Sc5SbTe4 (Immm)

Sc5SbTe4 was derived from Sc5AsS4 (Immm) by replacing S by Te, then replacing As by Sb.

r2SCAN: meta-GGA DFT (our DFT code), gave the structure
HSE06: hybrid DFT (our DFT code), relaxed for itself
PBEsol: plane-wave DFT (our DFT code), relaxed for itself
PET-MAD-S 1.6: machine-learned potential, relaxed for itself

Computing times, on virtual CPUs of a shared AMD EPYC server
Method | k-points | One run
r2SCAN (our DFT code) | 7×7×7 | 1.9 min on 1 CPU
r2SCAN (VASP) | 7×7×7 | not given
PBEsol (our DFT code) | 7×7×7 | 66 s on 1 CPU
r2SCAN+D3(BJ) (our DFT code) | 7×7×7 | 62 s on 2 CPUs
HSE06 (our DFT code) | 7×7×7 | 57 s on 16 CPUs
PET-MAD-S 1.6 | n/a | under 1 s on 1 CPU
One run is the wall time to compute the 10-atom cell from scratch, at fixed geometry with those k-points, plus any analysis of its bands, orbitals and charges, which differs between methods.

HSE06 tends to make a metal's bands too wide and its moments too large, so a GGA is often nearer to measurement. The density of states is a broadened average over interpolated bands, and can be 20% or more from the value at the Fermi level itself.

{"space_group": "Immm (No. 71)", "abc_angstrom": [4.159, 5.886, 20.828], "angles": [90, 90, 90], "sites": [["Te", "4j", 0.5, 0, 0.101], ["Te", "4j", 0, 0.5, 0.1985], ["Sc", "2a", 0, 0, 0], ["Sc", "4i", 0, 0, 0.2016], ["Sc", "4i", 0, 0, 0.4041], ["Sb", "2d", 0, 0.5, 0]]}

Formation energy (eV/atom): r2SCAN gives −1.274, HSE06 gives −1.237, PBEsol gives −1.144, PET-MAD-S 1.6 gives −1.283
Volume per atom (Å³): r2SCAN gives 25.49, HSE06 gives 25.09, PBEsol gives 24.44, PET-MAD-S 1.6 gives 25.50
Density of states at E_F (states/eV per atom): r2SCAN gives 0.68, HSE06 gives 0.53, PBEsol gives 0.64
Highest phonon at Γ (cm⁻¹): PBEsol gives 224, PET-MAD-S 1.6 gives 211

It has no band gap in r2SCAN, and the states at the Fermi level are mainly Sc d. It has none in HSE06 either.

At 0 K, PBEsol finds a vibration that is very soft or unstable.